Tetragonal MgCd2WN4 from first principles

MgCd2WN4 was derived from MgZn2WN4 (I-42m) by replacing Zn by Cd.

How was it computed?
VASP relaxed the cell in r2SCAN, with PBE PAW potentials (N, Mg, Cd, W_sv), a 520 eV cutoff, Gaussian smearing of 0.1 eV. That geometry also served for the hybrid HSE06 (VASP). A copy was also relaxed with PBEsol (VASP) and the machine-learned potential PET-MAD-S 1.6.

Computing times, on virtual CPUs of a shared Intel Xeon server
Method | k-points | One run
r2SCAN (VASP) | 10×10×10 | not given
r2SCAN (GPAW) | 10×10×10 | 17 min on 8 CPUs
PBEsol (VASP) | 10×10×10 | not given
MS-B86bl (VASP) | 10×10×10 | not given
HSE06 (VASP) | 6×6×6 | not given
PET-MAD-S 1.6 | n/a | under 1 s on 1 CPU
One run is the wall time to compute the 8-atom cell from scratch, at fixed geometry with those k-points, plus any analysis of its bands, orbitals and charges, which differs between methods.

Spin-orbit coupling is left out of the properties listed below, though the crystal holds W.

Where are the atoms?
The crystal is tetragonal, I-42m (No. 121), with a = 4.835 Å, c = 9.946 Å. Its sites are N 8i (0.270, 0.270, 0.104); Mg 2a (0, 0, 0); Cd 4d (0, 1/2, 1/4); W 2b (0, 0, 1/2). Mg has 4 N at 2.12 Å; Cd has 4 N at 2.25 Å; W has 4 N at 1.88 Å.

What does the calculation predict?
Property | Method and value
Band gap (eV) | r2SCAN gives 1.66, HSE06 gives 2.38, PBEsol gives 1.35
Formation energy (eV/atom) | r2SCAN gives −0.425, PBEsol gives −0.322, PET-MAD-S 1.6 gives −0.414
Volume per atom (Å³) | r2SCAN gives 14.53, PBEsol gives 14.36, PET-MAD-S 1.6 gives 14.50
Bulk modulus (GPa) | PET-MAD-S 1.6 gives 120
Harmonic-mean electron mass (m_e) | r2SCAN gives 0.545, PBEsol gives 0.534
Harmonic-mean hole mass (m_e) | r2SCAN gives 2.41, PBEsol gives 2.70

In r2SCAN the gap is indirect; the valence edge is mainly N p; the conduction edge is mainly N s and Cd s.

What is known of its stability?
At 0 K, PET-MAD-S 1.6 finds no imaginary vibration in a supercell of 64 atoms.